PrNiSn3 (Cmcm)

The starting structure is that of SrPdGa3 (Cmcm), with Sr replaced by Pr, Pd replaced by Ni, and Ga replaced by Sn.

VASP relaxed the atoms and the lattice in PBE, with PBE PAW potentials (Ni_pv, Sn_d, Pr_3), a 520 eV cutoff, Gaussian smearing of 0.1 eV and 5×5×4 k-points along the computed cell's own vectors. The spins are collinear and spin–orbit coupling is left out, so no moment has an orbital part. An atom's moment is the part within a sphere round it, so the atoms' moments needn't add up to the cell's.

Computing times, on virtual CPUs of a shared server
Method | k-points | Work | Runs | Total CPU time
PBE (VASP) | 5×5×4 | 1 cell of 10 atoms, relaxed | 7 | 5.4 h
A total includes any relaxation, mostly from another method's geometry, and further runs for band edges, spin states, other properties or references, whose cells and meshes can differ.

A machine-learned potential finds that the relaxed structure, once disturbed, distorts and gains about 17 meV per atom or more. The 4f electrons of Pr are frozen in the core, as in Pr³⁺, so no computed moment includes theirs. By Hund's rules the free ion has 3.2 μB, from spin and orbit together, and a crystal's field can lower that. The PBE formation energy is against the pure elements, each relaxed by the same method, and has no fitted corrections. In a test on known compounds, such values lay typically 0.05 eV per atom from measured enthalpies, and over 0.18 in one case of ten. It doesn't show whether the crystal is stable against other compounds.

The crystal is orthorhombic, Cmcm (No. 63), with a = 6.484 Å, b = 11.243 Å, c = 6.711 Å. These and the sites are of the conventional cell, and the computed one has 10 atoms.

Element | Site | Position | Spin moment in PBE, without the 4f electrons of Pr (μB)
Ni | 4c | 0, 0.0738, 1/4 | 0.00
Sn | 4c | 0, 0.2941, 1/4 | 0.00
Sn | 8e | 0.2644, 0, 0 | 0.00
Pr | 4c | 0, 0.7446, 1/4 | 0.00

Net spin moment of the 10-atom cell, without the 4f electrons of Pr: PBE gives 0.00 μB
Formation energy: PBE gives −0.386 eV/atom
Volume: PBE gives 24.46 Å³ per atom

In PBE the state given has no atom with a moment of 0.1 μB or more, and no gap or one of under 0.1 eV. Its spins started with sizes of 1.5 μB on Ni. The crystal was first relaxed from a start with parallel spins, and two other patterns of signs were then tried at that geometry. Both ended with much the same moments as the first. An order that wasn't tried may lie lower. The relaxation kept the symmetry of the atoms and their starting spins. Any distortions of under 0.02 Å were then averaged out.